Relaxed structures: YSc2ZrSb2

Films of YSc2ZrSb2 with (100) faces were cut to different thicknesses. Each has the bulk's composition, and bare surfaces. The in-plane lattice was held at the bulk's, and all atoms relaxed.

The (100) surface of YSc2ZrSb2 (I4mm), 4.2 Å film, relaxed in r2SCAN:
12
Lattice="16.1689 0 0 0 4.2209 0 0 0 15.0798" pbc="T T F"
Sb 4.91 2.11 6.09
Sc 2.84 0 6.183
Y 8.04 2.11 6.44
Sc 11.33 0 6.529
Sb 0.767 2.11 6.623
Zr 13.849 2.11 7.119
Zr 5.765 0 7.961
Sb 8.852 0 8.457
Y 16.125 0 8.64
Sc 3.246 2.11 8.55
Sc 10.924 2.11 8.896
Sb 12.995 0 8.989

The (100) surface of YSc2ZrSb2 (I4mm), 4.2 Å film, relaxed in PBEsol:
12
Lattice="16.0763 0 0 0 4.1603 0 0 0 15.0798" pbc="T T F"
Sb 4.879 2.08 6.095
Sc 2.819 0 6.192
Y 7.997 2.08 6.441
Sc 11.252 0 6.564
Sb 0.761 2.08 6.623
Zr 13.79 2.08 7.153
Zr 5.752 0 7.927
Sb 8.799 0 8.457
Sc 3.214 2.08 8.516
Y 16.036 0 8.639
Sc 10.857 2.08 8.888
Sb 12.917 0 8.985

The (100) surface of YSc2ZrSb2 (I4mm), 6.2 Å film, relaxed in r2SCAN:
18
Lattice="16.1689 0 0 0 4.2209 0 0 0 17.1597" pbc="T T F"
Sc 2.873 0 6.23
Sc 11.29 0 6.193
Sb 0.771 2.11 6.35
Sb 4.957 2.11 6.488
Y 8 2.11 6.601
Zr 13.912 2.11 6.836
Y 0.005 0 8.58
Zr 5.731 0 8.58
Sb 8.924 0 8.58
Sb 13.033 0 8.58
Sc 2.859 2.11 8.58
Sc 11.052 2.11 8.58
Zr 13.912 2.11 10.324
Y 8 2.11 10.559
Sb 4.957 2.11 10.672
Sb 0.771 2.11 10.81
Sc 2.873 0 10.93
Sc 11.29 0 10.967

The (100) surface of YSc2ZrSb2 (I4mm), 6.2 Å film, relaxed in PBEsol:
18
Lattice="16.0763 0 0 0 4.1603 0 0 0 17.1597" pbc="T T F"
Sc 2.872 0 6.25
Sc 11.151 0 6.296
Sb 0.768 2.08 6.373
Sb 4.939 2.08 6.526
Y 7.966 2.08 6.612
Zr 13.862 2.08 6.886
Y 0.013 0 8.58
Zr 5.716 0 8.58
Sb 8.852 0 8.58
Sb 12.969 0 8.58
Sc 2.836 2.08 8.58
Sc 10.989 2.08 8.58
Zr 13.862 2.08 10.274
Y 7.966 2.08 10.547
Sb 4.939 2.08 10.634
Sb 0.768 2.08 10.787
Sc 2.872 0 10.91
Sc 11.151 0 10.863

The (100) surface of YSc2ZrSb2 (I4mm), 8.3 Å film, relaxed in r2SCAN:
24
Lattice="16.1689 0 0 0 4.2209 0 0 0 19.2395" pbc="T T F"
Sc 2.833 0 6.16
Sc 11.361 0 6.295
Sb 0.716 2.11 6.325
Sb 4.954 2.11 6.325
Y 7.994 2.11 6.55
Zr 13.885 2.11 6.865
Zr 5.721 0 8.449
Sc 2.895 2.11 8.417
Sb 8.919 0 8.523
Sc 11.064 2.11 8.536
Y 0.011 0 8.568
Sb 13.119 0 8.742
Sb 5.035 2.11 10.498
Sc 2.979 0 10.704
Sb 0.834 2.11 10.716
Y 8.096 2.11 10.671
Sc 10.979 0 10.822
Zr 13.805 2.11 10.79
Zr 5.801 0 12.374
Y 16.079 0 12.689
Sb 8.801 0 12.914
Sb 13.039 0 12.914
Sc 3.277 2.11 12.944
Sc 10.918 2.11 13.08

The (100) surface of YSc2ZrSb2 (I4mm), 8.3 Å film, relaxed in PBEsol:
24
Lattice="16.0763 0 0 0 4.1603 0 0 0 19.2395" pbc="T T F"
Sc 2.828 0 6.183
Sc 11.279 0 6.363
Sb 0.706 2.08 6.355
Sb 4.935 2.08 6.372
Y 7.961 2.08 6.574
Zr 13.817 2.08 6.92
Sc 2.862 2.08 8.429
Zr 5.706 0 8.456
Sb 8.856 0 8.541
Y 0.006 0 8.572
Sc 10.994 2.08 8.555
Sb 13.045 0 8.773
Sb 5.006 2.08 10.467
Sc 2.956 0 10.684
Sb 0.818 2.08 10.698
Y 8.044 2.08 10.667
Sc 10.9 0 10.811
Zr 13.744 2.08 10.783
Zr 5.779 0 12.32
Y 16 0 12.665
Sb 8.744 0 12.885
Sb 12.973 0 12.868
Sc 3.241 2.08 12.877
Sc 10.866 2.08 13.057
